Relaxed structures: Mg2FeRh4Ge

One point defect at a time was put into Mg2FeRh4Ge: Fe-on-Mg antisite (site 2 of 2); Ge-on-Fe antisite; Ge vacancy. The perfect cell has 32 atoms. Its lattice was held, and the atoms relaxed.

A neutral Fe-on-Mg antisite (site 2 of 2) in Mg2FeRh4Ge (P4/mmm), 32-atom cell, spin-polarized, relaxed in r2SCAN:
{"group": "I4/mmm", "cell": {"a": 8.551, "c": 12.121}, "sites": [["Fe", "2b", 0, 0, 0.5], ["Fe", "8h", 0.2485, 0.2485, 0], ["Ge", "4d", 0, 0.5, 0.25], ["Ge", "4e", 0, 0, 0.2487], ["Mg", "2a", 0, 0, 0], ["Mg", "4c", 0, 0.5, 0], ["Mg", "8f", 0.25, 0.25, 0.25], ["Rh", "16n", 0, 0.245, 0.3765], ["Rh", "16n", 0, 0.2511, 0.127]]}

A neutral Fe-on-Mg antisite (site 2 of 2) in Mg2FeRh4Ge (P4/mmm), 32-atom cell, spin-polarized, relaxed in PBEsol:
{"group": "I4/mmm", "cell": {"a": 8.515, "c": 12.061}, "sites": [["Fe", "2b", 0, 0, 0.5], ["Fe", "8h", 0.2486, 0.2486, 0], ["Ge", "4d", 0, 0.5, 0.25], ["Ge", "4e", 0, 0, 0.2491], ["Mg", "2a", 0, 0, 0], ["Mg", "4c", 0, 0.5, 0], ["Mg", "8f", 0.25, 0.25, 0.25], ["Rh", "16n", 0, 0.2446, 0.3769], ["Rh", "16n", 0, 0.2511, 0.1268]]}

A neutral Fe-on-Mg antisite (site 2 of 2) in Mg2FeRh4Ge (P4/mmm), 32-atom cell, spin-polarized, relaxed in r2SCAN+rVV10:
{"group": "I4/mmm", "cell": {"a": 8.524, "c": 12.082}, "sites": [["Fe", "2b", 0, 0, 0.5], ["Fe", "8h", 0.2485, 0.2485, 0], ["Ge", "4d", 0, 0.5, 0.25], ["Ge", "4e", 0, 0, 0.2488], ["Mg", "2a", 0, 0, 0], ["Mg", "4c", 0, 0.5, 0], ["Mg", "8f", 0.25, 0.25, 0.25], ["Rh", "16n", 0, 0.2452, 0.3765], ["Rh", "16n", 0, 0.2511, 0.127]]}

A neutral Ge-on-Fe antisite in Mg2FeRh4Ge (P4/mmm), 32-atom cell, spin-polarized, relaxed in r2SCAN:
{"group": "I4/mmm", "cell": {"a": 8.551, "c": 12.121}, "sites": [["Fe", "2b", 0, 0, 0.5], ["Fe", "4c", 0, 0.5, 0], ["Ge", "2a", 0, 0, 0], ["Ge", "8f", 0.25, 0.25, 0.25], ["Mg", "4d", 0, 0.5, 0.25], ["Mg", "4e", 0, 0, 0.2519], ["Mg", "8h", 0.2477, 0.2477, 0.5], ["Rh", "16n", 0, 0.2479, 0.1251], ["Rh", "16n", 0, 0.2508, 0.3729]]}

A neutral Ge-on-Fe antisite in Mg2FeRh4Ge (P4/mmm), 32-atom cell, spin-polarized, relaxed in PBEsol:
{"group": "I4/mmm", "cell": {"a": 8.515, "c": 12.061}, "sites": [["Fe", "2b", 0, 0, 0.5], ["Fe", "4c", 0, 0.5, 0], ["Ge", "2a", 0, 0, 0], ["Ge", "8f", 0.25, 0.25, 0.25], ["Mg", "4d", 0, 0.5, 0.25], ["Mg", "4e", 0, 0, 0.2521], ["Mg", "8h", 0.2474, 0.2474, 0.5], ["Rh", "16n", 0, 0.2481, 0.1249], ["Rh", "16n", 0, 0.2508, 0.3731]]}

A neutral Ge-on-Fe antisite in Mg2FeRh4Ge (P4/mmm), 32-atom cell, spin-polarized, relaxed in r2SCAN+rVV10:
{"group": "I4/mmm", "cell": {"a": 8.524, "c": 12.082}, "sites": [["Fe", "2b", 0, 0, 0.5], ["Fe", "4c", 0, 0.5, 0], ["Ge", "2a", 0, 0, 0], ["Ge", "8f", 0.25, 0.25, 0.25], ["Mg", "4d", 0, 0.5, 0.25], ["Mg", "4e", 0, 0, 0.2519], ["Mg", "8h", 0.2477, 0.2477, 0.5], ["Rh", "16n", 0, 0.2479, 0.1251], ["Rh", "16n", 0, 0.2508, 0.373]]}

A neutral Ge vacancy in Mg2FeRh4Ge (P4/mmm), 32-atom cell, spin-polarized, relaxed in r2SCAN:
{"group": "I4/mmm", "cell": {"a": 8.551, "c": 12.121}, "sites": [["Fe", "8f", 0.25, 0.25, 0.25], ["Ge", "2b", 0, 0, 0.5], ["Ge", "4c", 0, 0.5, 0], ["Mg", "4d", 0, 0.5, 0.25], ["Mg", "4e", 0, 0, 0.2425], ["Mg", "8h", 0.2436, 0.2436, 0], ["Rh", "16n", 0, 0.2469, 0.3777], ["Rh", "16n", 0, 0.2574, 0.1262]]}

A neutral Ge vacancy in Mg2FeRh4Ge (P4/mmm), 32-atom cell, spin-polarized, relaxed in PBEsol:
{"group": "I4/mmm", "cell": {"a": 8.515, "c": 12.061}, "sites": [["Fe", "8f", 0.25, 0.25, 0.25], ["Ge", "2a", 0, 0, 0], ["Ge", "4c", 0, 0.5, 0], ["Mg", "4d", 0, 0.5, 0.25], ["Mg", "4e", 0, 0, 0.2576], ["Mg", "8h", 0.2433, 0.2433, 0.5], ["Rh", "16n", 0, 0.2469, 0.1227], ["Rh", "16n", 0, 0.2575, 0.3733]]}

A neutral Ge vacancy in Mg2FeRh4Ge (P4/mmm), 32-atom cell, spin-polarized, relaxed in r2SCAN+rVV10:
{"group": "I4/mmm", "cell": {"a": 8.524, "c": 12.082}, "sites": [["Fe", "8f", 0.25, 0.25, 0.25], ["Ge", "2a", 0, 0, 0], ["Ge", "4c", 0, 0.5, 0], ["Mg", "4d", 0, 0.5, 0.25], ["Mg", "4e", 0, 0, 0.2572], ["Mg", "8h", 0.2437, 0.2437, 0.5], ["Rh", "16n", 0, 0.247, 0.1224], ["Rh", "16n", 0, 0.2568, 0.374]]}
